Relaxed structures from a DFT study of B on O's site in ZnO (P63mc)

They can include metastable forms and reference structures, such as a clean host or a free molecule. Learned potentials proposed many of the starting structures, and made any amorphous part.

A periodic cell (BO35Zn36, net moment 3 μB), relaxed in DD-RSH-CAM:
72
Lattice="9.7064 0 0 4.8532 8.406 0 0 0 10.4233" pbc="T T T"
Zn 4.866 4.678 0.008
O 3.279 1.867 1.973
O 6.444 1.866 1.974
B 9.712 1.865 1.955
O 4.863 4.675 1.985
O 8.088 4.705 1.974
O 11.346 4.705 1.973
O 12.927 7.447 1.974
O 6.504 7.451 1.974
O 9.716 7.476 1.983
Zn 4.861 0.929 2.61
Zn 3.24 3.737 2.592
Zn 6.488 3.737 2.591
Zn 8.104 6.544 2.61
Zn 11.325 6.543 2.61
Zn 4.864 6.551 2.591
Zn 1.751 0.869 2.666
Zn 7.972 0.865 2.665
Zn 9.718 3.878 2.663
O 1.665 0.919 4.632
O 4.863 0.933 4.585
O 8.061 0.917 4.632
O 3.251 3.744 4.574
O 6.478 3.743 4.574
O 9.718 3.782 4.63
O 4.864 6.539 4.574
O 8.105 6.546 4.586
O 11.33 6.545 4.586
Zn 9.716 1.872 5.144
Zn 3.267 1.89 5.223
Zn 6.461 1.889 5.223
Zn 4.865 4.676 5.207
Zn 8.077 4.685 5.222
Zn 11.359 4.684 5.223
Zn 6.479 7.452 5.222
Zn 9.718 7.477 5.224
Zn 12.956 7.451 5.222
O 9.714 1.872 7.148
O 3.261 1.884 7.19
O 6.461 1.884 7.191
O 4.862 4.675 7.187
O 8.079 4.684 7.19
O 11.351 4.683 7.19
O 6.478 7.455 7.189
O 9.715 7.476 7.198
O 12.951 7.455 7.19
Zn 1.637 0.931 7.744
Zn 8.084 0.93 7.744
Zn 9.714 3.752 7.744
Zn 4.861 0.935 7.83
Zn 3.251 3.744 7.827
Zn 6.473 3.744 7.827
Zn 4.861 6.535 7.827
Zn 8.098 6.543 7.829
Zn 11.33 6.543 7.83
O 1.652 0.928 9.715
O 8.076 0.928 9.714
O 9.718 3.77 9.714
O 4.864 0.941 9.804
O 3.247 3.743 9.804
O 6.483 3.742 9.804
O 4.865 6.547 9.804
O 8.1 6.545 9.803
O 11.335 6.545 9.803
Zn 9.717 1.876 10.216
Zn 3.235 1.87 10.413
Zn 6.494 1.87 10.413
Zn 8.111 4.67 10.415
Zn 11.326 4.67 10.413
Zn 6.482 7.493 10.416
Zn 9.717 7.479 10.421
Zn 12.954 7.493 10.414

A periodic cell (BO35Zn36, charge -1, net moment 2 μB), relaxed in DD-RSH-CAM:
72
Lattice="9.7064 0 0 4.8532 8.406 0 0 0 10.4233" pbc="T T T"
Zn 3.193 1.866 0.024
Zn 6.515 1.868 0.021
Zn 4.857 4.675 0.025
Zn 6.459 7.541 0.006
Zn 9.71 7.492 0.006
Zn 12.962 7.536 -0.001
O 3.244 1.818 2.005
O 6.47 1.82 2.003
B 9.719 1.83 1.957
O 4.854 4.629 1.998
O 8.052 4.726 1.958
O 11.363 4.72 1.96
O 6.502 7.398 1.976
O 12.92 7.4 1.972
O 9.712 7.467 1.988
Zn 9.704 3.821 2.515
Zn 4.856 0.924 2.615
Zn 3.212 3.694 2.586
Zn 6.499 3.7 2.584
Zn 4.859 6.519 2.587
Zn 8.104 6.541 2.622
Zn 11.317 6.538 2.618
Zn 1.629 0.82 2.726
Zn 8.075 0.822 2.708
O 4.861 0.923 4.596
O 3.248 3.726 4.576
O 6.471 3.727 4.574
O 9.713 3.774 4.56
O 4.86 6.514 4.583
O 8.106 6.537 4.599
O 11.323 6.537 4.596
O 1.694 0.881 4.714
O 8.034 0.885 4.694
Zn 9.718 1.858 5.066
Zn 3.271 1.876 5.24
Zn 6.455 1.875 5.233
Zn 4.86 4.655 5.208
Zn 8.089 4.662 5.184
Zn 11.338 4.662 5.184
Zn 6.474 7.421 5.249
Zn 12.954 7.425 5.244
Zn 9.715 7.473 5.233
O 9.706 1.891 7.098
O 3.26 1.886 7.211
O 6.45 1.886 7.204
O 4.855 4.671 7.194
O 8.059 4.695 7.157
O 11.357 4.694 7.158
O 6.464 7.452 7.215
O 9.709 7.485 7.21
O 12.952 7.452 7.209
Zn 1.606 0.948 7.742
Zn 8.1 0.947 7.738
Zn 9.707 3.763 7.695
Zn 3.237 3.745 7.833
Zn 6.473 3.744 7.831
Zn 8.091 6.544 7.833
Zn 11.325 6.543 7.832
Zn 4.856 0.944 7.862
Zn 4.855 6.529 7.851
O 9.709 3.88 9.633
O 1.616 0.964 9.703
O 8.085 0.956 9.697
O 4.854 0.963 9.832
O 3.238 3.745 9.809
O 6.475 3.747 9.807
O 4.858 6.544 9.821
O 8.081 6.583 9.8
O 11.338 6.58 9.8
Zn 9.696 2.014 10.317
Zn 8.098 4.702 10.406
Zn 11.321 4.698 10.405

A periodic cell (BO35Zn36, charge -2, net moment 1 μB), relaxed in DD-RSH-CAM:
72
Lattice="9.7064 0 0 4.8532 8.406 0 0 0 10.4233" pbc="T T T"
Zn 3.192 1.853 0.022
Zn 6.535 1.861 0.019
Zn 4.855 4.675 0.04
Zn 11.292 4.664 0.01
Zn 6.467 7.538 0.007
Zn 9.712 7.485 0.013
Zn 12.965 7.545 0.017
O 3.261 1.828 1.998
O 6.451 1.835 1.995
B 9.721 1.865 1.953
O 4.833 4.637 2.008
O 11.329 4.722 1.984
O 8.029 4.752 1.958
O 6.512 7.362 1.967
O 12.908 7.428 1.988
O 9.715 7.477 1.994
Zn 1.601 0.818 2.646
Zn 4.857 0.93 2.615
Zn 3.182 3.699 2.582
Zn 6.498 3.711 2.579
Zn 9.642 3.779 2.59
Zn 4.85 6.54 2.578
Zn 8.114 6.545 2.629
Zn 11.317 6.54 2.622
Zn 8.093 0.888 2.717
O 4.864 0.926 4.598
O 3.246 3.739 4.577
O 6.465 3.738 4.58
O 4.855 6.517 4.581
O 8.111 6.549 4.609
O 11.324 6.549 4.604
O 1.705 0.882 4.677
O 8.014 0.883 4.719
O 9.713 3.832 4.654
Zn 9.716 1.877 4.971
Zn 3.266 1.882 5.213
Zn 6.449 1.888 5.236
Zn 4.855 4.662 5.21
Zn 8.071 4.681 5.211
Zn 11.351 4.683 5.211
Zn 6.47 7.434 5.221
Zn 12.955 7.431 5.244
Zn 9.719 7.478 5.242
O 9.713 1.88 7.045
O 3.276 1.896 7.184
O 6.446 1.893 7.205
O 4.854 4.671 7.199
O 8.052 4.695 7.182
O 11.368 4.698 7.184
O 6.465 7.436 7.187
O 12.952 7.443 7.211
O 9.714 7.484 7.221
Zn 1.614 0.944 7.684
Zn 8.11 0.951 7.71
Zn 9.71 3.741 7.678
Zn 3.24 3.741 7.848
Zn 6.469 3.745 7.847
Zn 8.089 6.545 7.843
Zn 4.855 0.947 7.865
Zn 4.858 6.531 7.854
Zn 11.331 6.542 7.859
O 1.682 0.919 9.624
O 9.713 3.832 9.615
O 8.074 0.937 9.661
O 4.866 0.955 9.831
O 3.236 3.742 9.821
O 6.471 3.745 9.817
O 4.855 6.541 9.822
O 8.094 6.56 9.803
O 11.34 6.56 9.823
Zn 9.751 1.928 10.344
Zn 8.126 4.668 10.418

A periodic cell (BO35Zn36, charge -3), relaxed in DD-RSH-CAM:
72
Lattice="9.7064 0 0 4.8532 8.406 0 0 0 10.4233" pbc="T T T"
Zn 3.179 1.86 0.02
Zn 6.528 1.855 0.018
Zn 9.689 1.915 0.02
Zn 8.138 4.654 0.008
Zn 11.29 4.655 0
Zn 9.704 7.481 0.021
Zn 6.46 7.569 0.031
Zn 12.956 7.557 0.021
Zn 4.867 4.692 0.06
B 9.676 1.785 2.042
O 3.332 1.878 1.977
O 6.359 1.861 1.973
O 4.881 4.687 2.021
O 8.092 4.721 1.969
O 11.377 4.732 1.961
O 6.536 7.424 1.986
O 12.871 7.366 1.972
O 9.704 7.464 1.999
Zn 4.843 0.906 2.637
Zn 8.021 0.883 2.619
Zn 3.233 3.732 2.578
Zn 6.535 3.707 2.575
Zn 9.759 3.716 2.567
Zn 8.102 6.525 2.629
Zn 11.294 6.522 2.638
Zn 4.862 6.612 2.576
Zn 1.666 0.955 2.655
O 4.854 0.919 4.618
O 3.262 3.749 4.585
O 6.469 3.742 4.584
O 4.861 6.532 4.586
O 8.11 6.534 4.615
O 11.31 6.53 4.618
O 1.74 0.877 4.72
O 7.969 0.861 4.712
O 9.721 3.828 4.654
Zn 9.7 1.84 4.814
Zn 3.274 1.898 5.237
Zn 6.444 1.89 5.228
Zn 4.869 4.68 5.203
Zn 8.086 4.666 5.207
Zn 11.353 4.664 5.22
Zn 6.481 7.438 5.223
Zn 12.946 7.428 5.226
Zn 9.711 7.469 5.247
O 9.702 1.869 6.989
O 3.272 1.904 7.207
O 6.429 1.902 7.199
O 4.859 4.678 7.196
O 8.056 4.689 7.185
O 11.366 4.686 7.193
O 6.467 7.438 7.198
O 12.948 7.427 7.199
O 9.708 7.477 7.227
Zn 1.587 0.958 7.68
Zn 8.11 0.951 7.668
Zn 9.707 3.703 7.671
Zn 4.851 0.943 7.868
Zn 3.248 3.749 7.859
Zn 6.471 3.746 7.853
Zn 4.857 6.54 7.861
Zn 8.082 6.538 7.857
Zn 11.328 6.536 7.859
O 1.65 0.943 9.633
O 8.04 0.925 9.615
O 9.712 3.806 9.617
O 4.85 0.943 9.824
O 6.471 3.749 9.82
O 3.252 3.753 9.825
O 4.858 6.554 9.826
O 8.082 6.556 9.815
O 11.326 6.554 9.816

A periodic cell (BO35Zn36, charge -1), relaxed in DD-RSH-CAM:
72
Lattice="9.7064 0 0 4.8532 8.406 0 0 0 10.4233" pbc="T T T"
Zn 3.248 1.856 0.015
Zn 6.569 1.871 0.027
Zn 4.861 4.667 0.018
Zn 11.322 4.691 0.013
Zn 9.733 7.489 0.001
Zn 12.997 7.549 0.028
B 9.701 1.899 1.898
O 7.973 4.775 1.938
O 6.489 7.318 1.937
O 3.209 1.805 2.001
O 6.499 1.826 2.012
O 4.799 4.617 1.992
O 11.282 4.7 1.997
O 9.717 7.484 1.984
O 12.925 7.478 2.009
Zn 1.563 0.737 2.559
Zn 4.861 0.941 2.604
Zn 3.158 3.69 2.584
Zn 6.46 3.714 2.584
Zn 9.541 3.821 2.562
Zn 4.83 6.501 2.583
Zn 11.327 6.549 2.612
Zn 8.118 6.563 2.624
Zn 8.113 0.906 2.83
O 1.654 0.9 4.585
O 4.864 0.935 4.586
O 3.231 3.734 4.567
O 6.458 3.735 4.579
O 9.698 3.801 4.601
O 4.845 6.517 4.578
O 8.109 6.557 4.598
O 11.328 6.555 4.594
O 8.031 0.895 4.78
Zn 9.717 1.886 5.091
Zn 3.242 1.867 5.175
Zn 4.843 4.656 5.21
Zn 8.065 4.684 5.2
Zn 11.332 4.684 5.184
Zn 6.462 7.449 5.197
Zn 9.723 7.486 5.234
Zn 6.438 1.893 5.268
Zn 12.951 7.424 5.275
O 9.743 1.891 7.11
O 3.286 1.888 7.153
O 6.476 1.887 7.237
O 4.859 4.669 7.195
O 8.065 4.693 7.167
O 11.372 4.707 7.16
O 6.476 7.442 7.163
O 9.732 7.49 7.211
O 12.965 7.465 7.241
Zn 1.653 0.931 7.691
Zn 9.723 3.772 7.69
Zn 8.134 0.959 7.775
Zn 3.239 3.736 7.825
Zn 6.477 3.751 7.842
Zn 4.87 6.529 7.842
Zn 8.105 6.55 7.812
Zn 4.866 0.95 7.858
Zn 11.343 6.546 7.859
O 1.743 0.897 9.628
O 9.741 3.86 9.626
O 4.913 0.962 9.832
O 8.18 0.983 9.755
O 3.238 3.735 9.807
O 6.485 3.745 9.813
O 4.869 6.536 9.813
O 8.126 6.559 9.776
O 11.375 6.58 9.83
Zn 9.898 1.974 10.279
Zn 8.128 4.679 10.397
Zn 6.496 7.495 10.394
